Relaxed structures: Na2TiO3

In Na2TiO3, every Na atom was replaced by Li or K. Each began in the structure of Na2TiO3, and the atoms and the lattice relaxed within its symmetry.

Na2TiO3 (Immm), unstable to distortion according to a learned potential, relaxed in PBEsol (VASP):
{"group": "Immm", "cell": {"a": 2.99, "b": 4.193, "c": 10.121}, "sites": [["Na", "4i", 0, 0, 0.3232], ["O", "2d", 0, 0.5, 0], ["O", "4j", 0, 0.5, 0.3715], ["Ti", "2a", 0, 0, 0]]}

Li2TiO3 (Immm), relaxed in PBEsol (VASP):
{"group": "Immm", "cell": {"a": 2.907, "b": 3.946, "c": 8.884}, "sites": [["Li", "4i", 0, 0, 0.3294], ["O", "2d", 0, 0.5, 0], ["O", "4j", 0, 0.5, 0.3512], ["Ti", "2a", 0, 0, 0]]}
